Orthorhombic Li3Ca3Zn5Sn from first principles

This crystal was built from Ca6Zn5Sn (Immm) by replacing 50% of the Ca by Li in an ordered pattern.

How was it computed?
The DFT code relaxed the cell in PBEsol, with the DFT code's soft PAW datasets, plane waves to 420 eV, Gaussian smearing of 0.1 eV. A copy was also relaxed with the hybrid HSE06, the machine-learned potential PET-MAD-S 1.6 and r2SCAN.

Computing times, on virtual CPUs of a shared Intel Xeon server
Method | k-points | One run
PBEsol | 6×6×6 | 2.1 min on 1 CPU
r2SCAN | 6×6×6 | 2 min on 1 CPU
HSE06 | 6×6×6 | 3.7 min on 8 CPUs
PET-MAD-S 1.6 | n/a | under 1 s on 1 CPU
One run is the wall time to compute the 12-atom cell from scratch, at fixed geometry with those k-points, plus any analysis of its bands, orbitals and charges, which differs between methods.

A machine-learned potential finds that this structure, once disturbed, distorts and gains at least 25 meV per atom. HSE06 tends to make a metal's bands too wide and its moments too large, so a GGA is often nearer to measurement. The density of states is a broadened average over interpolated bands, and can be 20% or more from the value at the Fermi level itself.

Where are the atoms?
{"space_group": "Imm2 (No. 44)", "abc_angstrom": [4.761, 14.581, 7.022], "angles": [90, 90, 90], "sites": [["Li", "2a", 0, 0, 0.7552], ["Ca", "2a", 0, 0, 0.2424], ["Li", "4d", 0, 0.3454, 0.7475], ["Ca", "4d", 0, 0.3056, 0.2534], ["Zn", "2b", 0, 0.5, 0.4554], ["Zn", "4d", 0, 0.1479, 0.9665], ["Zn", "4d", 0, 0.1476, 0.5362], ["Sn", "2b", 0, 0.5, 0.0398]]}

What is known of its stability?
At 0 K, PBEsol finds a vibration that is very soft or unstable.

What does the calculation predict?
Property | Method and value
Formation energy (eV/atom) | PBEsol gives −0.188, HSE06 gives −0.175, PET-MAD-S 1.6 gives −0.206, r2SCAN gives −0.195
Volume per atom (Å³) | PBEsol gives 20.31, HSE06 gives 21.71, PET-MAD-S 1.6 gives 21.16, r2SCAN gives 20.98
Density of states within 0.4 eV of E_F (states/eV per atom) | PBEsol gives 0.49, HSE06 gives 0.40, r2SCAN gives 0.45

It has no band gap in PBEsol. It has none in HSE06 either.